Relaxed structures: Cd2AlNO2

In Cd2AlNO2, a fraction x of the N atoms was replaced by P. Every composition used one cell of 12 atoms with 2 of these sites, and the atoms and the lattice relaxed.

Cd4Al2PNO4 (Cm), relaxed in PBEsol:
{"group": "Cm", "cell": {"a": 6.16, "b": 10.144, "c": 5.845, "beta": 93.08}, "sites": [["Al", "2a", 0.1593, 0.5, 0.4435], ["Al", "2a", 0.304, 0, 0.0204], ["Cd", "4b", 0.1844, 0.1558, 0.5166], ["Cd", "4b", 0.3455, 0.3247, 0.0198], ["N", "2a", 0.3635, 0, 0.3351], ["O", "4b", 0.1742, 0.1441, 0.9028], ["O", "4b", 0.3192, 0.3518, 0.3992], ["P", "2a", 0.1268, 0.5, 0.8394]]}

Cd4Al2PNO4 (Cm), relaxed in r2SCAN+D3(BJ):
{"group": "Cm", "cell": {"a": 6.163, "b": 10.11, "c": 5.847, "beta": 93.37}, "sites": [["Al", "2a", 0.1581, 0.5, 0.4452], ["Al", "2a", 0.3058, 0, 0.0197], ["Cd", "4b", 0.1836, 0.156, 0.5168], ["Cd", "4b", 0.3471, 0.3243, 0.0204], ["N", "2a", 0.3648, 0, 0.3328], ["O", "4b", 0.1744, 0.1431, 0.9033], ["O", "4b", 0.3177, 0.3528, 0.399], ["P", "2a", 0.126, 0.5, 0.8385]]}

Cd2AlPO2 (Cmc21), relaxed in PBEsol:
{"group": "Cmc2_1", "cell": {"a": 10.195, "b": 6.425, "c": 6.136}, "sites": [["Al", "4a", 0, 0.2945, 0.9662], ["Cd", "8b", 0.1756, 0.1587, 0.5301], ["O", "8b", 0.1493, 0.1663, 0.8948], ["P", "4a", 0, 0.3591, 0.3415]]}

Cd2AlPO2 (Cmc21), relaxed in r2SCAN+D3(BJ):
{"group": "Cmc2_1", "cell": {"a": 10.161, "b": 6.422, "c": 6.148}, "sites": [["Al", "4a", 0, 0.2974, 0.9666], ["Cd", "8b", 0.1763, 0.1559, 0.5308], ["O", "8b", 0.148, 0.1684, 0.8945], ["P", "4a", 0, 0.3581, 0.3403]]}
